Relaxed structures: SnGeO2

In SnGeO2, every Sn atom was replaced by Mg or Zn. Each began in the structure of SnGeO2, and the atoms and the lattice relaxed within its symmetry.

ZnGeO2 (Cmc21), held on the lattice of SnGeO2, relaxed in rev-vdW-DF2 (VASP):
{"group": "Cmc2_1", "cell": {"a": 4.7, "b": 4.901, "c": 11.468}, "sites": [["Ge", "4a", 0, 0.2811, 0.2105], ["O", "4a", 0, 0.2108, 0.0401], ["O", "4a", 0, 0.3403, 0.6825], ["Zn", "4a", 0, 0.1876, 0.5253]]}
